Triclinic Hf3Ti5C2N4 from first principles

This crystal was built from Hf4CN2 (C2/m) by rearranging the C and N atoms into a pattern of space group P1, then replacing 62.5% of the Hf by Ti in an ordered pattern.

We optimised the atoms and lattice with plane-wave r2SCAN in our DFT code. We then ran the hybrid HSE06 (our DFT code) on the result. For comparison we relaxed it with the machine-learned potential PET-OMAD-S.

Computing times, on virtual CPUs of a shared AMD EPYC server
Method | k-points | One run
r2SCAN (our DFT code) | 7×7×6 | 4.1 min on 2 CPUs
r2SCAN (VASP) | 7×7×6 | not given
r2SCAN+rVV10+SOC (our DFT code) | 7×7×6 | 4.2 min on 6 CPUs
HISS (our DFT code) | 7×7×6 | 3.9 min on 12 CPUs
HSE06 (our DFT code) | 7×7×6 | 3.2 min on 12 CPUs
PET-OMAD-S | n/a | under 1 s on 1 CPU
One run is the wall time to compute the 14-atom cell from scratch, at fixed geometry with those k-points, plus any analysis of its bands, orbitals and charges, which differs between methods.

The formation energy's elemental references include diamond-cubic C. HSE06 tends to make a metal's bands too wide and its moments too large, so a GGA is often nearer to measurement. The density of states is a broadened average over interpolated bands, and can be 20% or more from the value at the Fermi level itself.

The crystal is triclinic (P1). Its primitive cell in extended XYZ format, in Å:
14
Lattice="5.7854 1.5426 -0.0356 3.3443 -1.56 4.6731 2.4514 -3.1058 -4.7055" pbc="T T T"
C 8.232 -1.561 -4.733
C 4.873 -3.089 -3.455
N 5.798 -1.577 -0.102
N 8.155 -1.589 1.225
N 3.443 -1.558 -1.275
N 9.174 -3.102 -1.276
Ti 8.703 -1.572 -2.628
Ti 5.357 -1.543 -2.153
Ti 2.915 -1.564 2.549
Ti 4.226 0.008 0.103
Ti 7.376 -3.148 -0.151
Hf 6.13 -1.546 2.085
Hf 4.243 -3.109 0.15
Hf 7.339 -0.02 -0.23

At 0 K, PET-OMAD-S finds no imaginary vibration at the zone centre.

Property | Method and value
Formation energy (eV/atom) | r2SCAN gives −1.414, PET-OMAD-S gives −1.416
Volume per atom (Å³) | r2SCAN gives 12.04, PET-OMAD-S gives 11.78
Bulk modulus (GPa) | PET-OMAD-S gives 199
Density of states within 0.4 eV of E_F (states/eV per atom) | r2SCAN gives 0.34, HSE06 gives 0.26

It has no band gap in r2SCAN, and the states at the Fermi level are mainly Ti d. It has none in HISS or HSE06 either.